Relaxed structures: FePd4Ni4

Biaxial strain was applied to FePd4Ni4 in the (100) plane. Positive strain is tensile. Indices refer to the conventional cell of the ordered crystal (C2/m). The atoms and the rest of the lattice relaxed, so that the only stress is the imposed one.

FePd4Ni4 (C2/m), spin-polarized, relaxed in r2SCAN:
{"group": "C2/m", "cell": {"a": 8.17, "b": 3.762, "c": 7.833, "beta": 106.34}, "sites": [["Fe", "2a", 0, 0, 0], ["Ni", "4i", 0.1658, 0.5, 0.5491], ["Ni", "4i", 0.1745, 0.5, 0.2351], ["Pd", "4i", 0.0106, 0, 0.3343], ["Pd", "4i", 0.1641, 0.5, 0.8876]]}

FePd4Ni4 (C2/m), -2% biaxial strain in the (100) plane, spin-polarized, relaxed in PBEsol:
{"group": "C2/m", "cell": {"a": 8.25, "b": 3.657, "c": 7.612, "beta": 106.44}, "sites": [["Fe", "2a", 0, 0, 0], ["Ni", "4i", 0.168, 0.5, 0.5512], ["Ni", "4i", 0.1716, 0.5, 0.2296], ["Pd", "4i", 0.01, 0, 0.3347], ["Pd", "4i", 0.1646, 0.5, 0.887]]}

FePd4Ni4 (C2/m), -2% biaxial strain in the (100) plane, spin-polarized, relaxed in r2SCAN:
{"group": "C2/m", "cell": {"a": 8.321, "b": 3.687, "c": 7.676, "beta": 106.02}, "sites": [["Fe", "2a", 0, 0, 0], ["Ni", "4i", 0.1681, 0.5, 0.5507], ["Ni", "4i", 0.1747, 0.5, 0.2342], ["Pd", "4i", 0.0116, 0, 0.3345], ["Pd", "4i", 0.1642, 0.5, 0.8875]]}

FePd4Ni4 (C2/m), -1% biaxial strain in the (100) plane, spin-polarized, relaxed in PBEsol:
{"group": "C2/m", "cell": {"a": 8.177, "b": 3.694, "c": 7.69, "beta": 106.64}, "sites": [["Fe", "2a", 0, 0, 0], ["Ni", "4i", 0.1668, 0.5, 0.5506], ["Ni", "4i", 0.1717, 0.5, 0.2298], ["Pd", "4i", 0.0095, 0, 0.3345], ["Pd", "4i", 0.1645, 0.5, 0.8871]]}

FePd4Ni4 (C2/m), -1% biaxial strain in the (100) plane, spin-polarized, relaxed in r2SCAN:
{"group": "C2/m", "cell": {"a": 8.24, "b": 3.724, "c": 7.754, "beta": 106.23}, "sites": [["Fe", "2a", 0, 0, 0], ["Ni", "4i", 0.1669, 0.5, 0.5499], ["Ni", "4i", 0.1744, 0.5, 0.2345], ["Pd", "4i", 0.011, 0, 0.3344], ["Pd", "4i", 0.1642, 0.5, 0.8875]]}

FePd4Ni4 (C2/m), +1% biaxial strain in the (100) plane, spin-polarized, relaxed in PBEsol:
{"group": "C2/m", "cell": {"a": 8.058, "b": 3.769, "c": 7.845, "beta": 106.92}, "sites": [["Fe", "2a", 0, 0, 0], ["Ni", "4i", 0.1649, 0.5, 0.5492], ["Ni", "4i", 0.1719, 0.5, 0.2302], ["Pd", "4i", 0.0089, 0, 0.3343], ["Pd", "4i", 0.1644, 0.5, 0.887]]}

FePd4Ni4 (C2/m), +1% biaxial strain in the (100) plane, spin-polarized, relaxed in r2SCAN:
{"group": "C2/m", "cell": {"a": 8.107, "b": 3.8, "c": 7.911, "beta": 106.43}, "sites": [["Fe", "2a", 0, 0, 0], ["Ni", "4i", 0.1648, 0.5, 0.5481], ["Ni", "4i", 0.1745, 0.5, 0.2357], ["Pd", "4i", 0.0102, 0, 0.3342], ["Pd", "4i", 0.164, 0.5, 0.8876]]}

FePd4Ni4 (C2/m), +2% biaxial strain in the (100) plane, spin-polarized, relaxed in PBEsol:
{"group": "C2/m", "cell": {"a": 8.007, "b": 3.806, "c": 7.923, "beta": 107.0}, "sites": [["Fe", "2a", 0, 0, 0], ["Ni", "4i", 0.1641, 0.5, 0.5484], ["Ni", "4i", 0.1721, 0.5, 0.2305], ["Pd", "4i", 0.0086, 0, 0.3341], ["Pd", "4i", 0.1644, 0.5, 0.887]]}

FePd4Ni4 (C2/m), +2% biaxial strain in the (100) plane, spin-polarized, relaxed in r2SCAN:
{"group": "C2/m", "cell": {"a": 8.05, "b": 3.837, "c": 7.99, "beta": 106.48}, "sites": [["Fe", "2a", 0, 0, 0], ["Ni", "4i", 0.1641, 0.5, 0.5471], ["Ni", "4i", 0.1746, 0.5, 0.2364], ["Pd", "4i", 0.0099, 0, 0.334], ["Pd", "4i", 0.1639, 0.5, 0.8876]]}

FePd4Ni4 (C2/m), +2% biaxial strain in the (100) plane, other dimensions held, spin-polarized, relaxed in PBEsol:
{"group": "C2/m", "cell": {"a": 8.128, "b": 3.806, "c": 7.923, "beta": 107.11}, "sites": [["Fe", "2a", 0, 0, 0], ["Ni", "4i", 0.1647, 0.5, 0.5491], ["Ni", "4i", 0.172, 0.5, 0.2305], ["Pd", "4i", 0.009, 0, 0.3342], ["Pd", "4i", 0.1644, 0.5, 0.8871]]}

FePd4Ni4 (C2/m), +2% biaxial strain in the (100) plane, other dimensions held, spin-polarized, relaxed in r2SCAN:
{"group": "C2/m", "cell": {"a": 8.183, "b": 3.837, "c": 7.99, "beta": 106.65}, "sites": [["Fe", "2a", 0, 0, 0], ["Ni", "4i", 0.1649, 0.5, 0.5478], ["Ni", "4i", 0.1749, 0.5, 0.2367], ["Pd", "4i", 0.0104, 0, 0.3341], ["Pd", "4i", 0.1639, 0.5, 0.8879]]}
